ScNbP2 (R3m)

The starting structure is a calculated one from the Alexandria database (agm005121731).

Method
Our DFT code relaxed the cell in r2SCAN, with our DFT code's soft PAW datasets, plane waves to 500 eV, Gaussian smearing of 0.1 eV. A copy was also relaxed with PBEsol (our DFT code), the machine-learned potential MACE-MPA-0 and optB88-vdW (VASP).

Computing times, on virtual CPUs of a shared AMD EPYC server
Method | k-points | One run
r2SCAN (our DFT code) | 12×12×12 | 49 s on 1 CPU
PBEsol (our DFT code) | 12×12×12 | 30 s on 1 CPU
optB88-vdW (VASP) | 12×12×12 | not given
SCAN (GPAW) | 12×12×12 | not given
HSE06 (our DFT code) | 10×10×10 | 36 s on 6 CPUs
MACE-MPA-0 | n/a | under 1 s on 1 CPU
PBEsol+DMFT (w2dynamics) | 14×14×14 | not given
One run is the wall time to compute the 4-atom cell from scratch, at fixed geometry with those k-points, plus any analysis of its bands, orbitals and charges, which differs between methods. DMFT's k-points and times are for primitive cells, which can have fewer atoms, and one run covers its bands and all the iterations of its loop.

The formation energy's elemental references include orthorhombic P. The density of states is a broadened average over interpolated bands, and can be 20% or more from the value at the Fermi level itself.

Structure
The crystal is trigonal (R3m). Its primitive cell in extended XYZ format, in Å:
4
Lattice="3.569 0 0 -1.7845 -3.0908 0 0 2.0606 -6.2615" pbc="T T T"
P 0 -2.061 -1.73
P 1.784 1.03 -4.725
Sc 0 0 -0.003
Nb 0 0 -3.277

Properties
Property | r2SCAN | PBEsol | MACE-MPA-0 | optB88-vdW
Formation energy (eV/atom) | −1.354 | −1.287 | −1.166 | −1.244
Volume per atom (Å³) | 17.27 | 16.76 | 17.05 | 17.44
Bulk modulus (GPa) | n/a | 144 | 104 | n/a
Density of states at E_F (states/eV per atom) | 0.07 | 0.10 | n/a | 0.09
Shear modulus (GPa) | n/a | 88 | 76 | n/a
Debye temperature from elasticity (K) | n/a | 545 | 504 | n/a
Highest phonon at Γ (cm⁻¹) | n/a | 407 | 302 | n/a

It has no band gap in r2SCAN, and the states at the Fermi level are mainly Sc d and Nb d. It has none in HSE06 either. Dynamical mean-field theory (PBEsol+DMFT in w2dynamics; U = 3 eV and J = 0.48 eV on Nb d; a static U of 2 eV on P p) describes the paramagnet at 600 K. Such results depend on U and J, and some true Mott insulators stay metals. The paramagnet is a Fermi liquid. It has a mass enhancement of 1.0 and no large unscreened d moment.

Stability
At 0 K, PBEsol finds no imaginary vibration in a supercell of 500 atoms.